Relaxed structures: VH

In VH, every H atom was replaced by C, N, O or Cl. Each began in the structure of VH, and the atoms and the lattice relaxed within its symmetry.

VH (Fm-3m), unstable to distortion according to a learned potential, relaxed in r2SCAN (VASP):
{"group": "Fm-3m", "cell": {"a": 3.927}, "sites": [["H", "4b", 0, 0, 0.5], ["V", "4a", 0, 0, 0]]}

VH (Fm-3m), unstable to distortion according to a learned potential, relaxed in SCAN (GPAW):
{"group": "Fm-3m", "cell": {"a": 3.925}, "sites": [["H", "4b", 0, 0, 0.5], ["V", "4a", 0, 0, 0]]}

VH (Fm-3m), unstable to distortion according to a learned potential, relaxed in AM05 (SIESTA):
{"group": "Fm-3m", "cell": {"a": 3.906}, "sites": [["H", "4b", 0, 0, 0.5], ["V", "4a", 0, 0, 0]]}

VN (Fm-3m), unstable to distortion according to a learned potential, relaxed in AM05 (SIESTA):
{"group": "Fm-3m", "cell": {"a": 4.083}, "sites": [["N", "4b", 0, 0, 0.5], ["V", "4a", 0, 0, 0]]}

VO (Fm-3m), not the ground state, relaxed in SCAN (GPAW) (doubtful):
{"group": "Fm-3m", "cell": {"a": 4.179}, "sites": [["O", "4b", 0, 0, 0.5], ["V", "4a", 0, 0, 0]]}

VO (Fm-3m), not the ground state, relaxed in AM05 (SIESTA) (doubtful):
{"group": "Fm-3m", "cell": {"a": 4.138}, "sites": [["O", "4b", 0, 0, 0.5], ["V", "4a", 0, 0, 0]]}

VCl (Fm-3m), spin-polarized, not the ground state, unstable to distortion according to a learned potential, relaxed in r2SCAN (VASP):
{"group": "Fm-3m", "cell": {"a": 5.336}, "sites": [["Cl", "4b", 0, 0, 0.5], ["V", "4a", 0, 0, 0]]}

VCl (Fm-3m), spin-polarized, not the ground state, unstable to distortion according to a learned potential, relaxed in PBEsol (VASP):
{"group": "Fm-3m", "cell": {"a": 5.094}, "sites": [["Cl", "4b", 0, 0, 0.5], ["V", "4a", 0, 0, 0]]}

VCl (Fm-3m), spin-polarized, not the ground state, unstable to distortion according to a learned potential, relaxed in LDA (ABINIT) (doubtful):
{"group": "Fm-3m", "cell": {"a": 4.919}, "sites": [["Cl", "4b", 0, 0, 0.5], ["V", "4a", 0, 0, 0]]}

VCl (Fm-3m), spin-polarized, not the ground state, unstable to distortion according to a learned potential, relaxed in SCAN (GPAW):
{"group": "Fm-3m", "cell": {"a": 5.303}, "sites": [["Cl", "4b", 0, 0, 0.5], ["V", "4a", 0, 0, 0]]}

VCl (Fm-3m), spin-polarized, not the ground state, unstable to distortion according to a learned potential, relaxed in AM05 (SIESTA):
{"group": "Fm-3m", "cell": {"a": 5.134}, "sites": [["Cl", "4b", 0, 0, 0.5], ["V", "4a", 0, 0, 0]]}
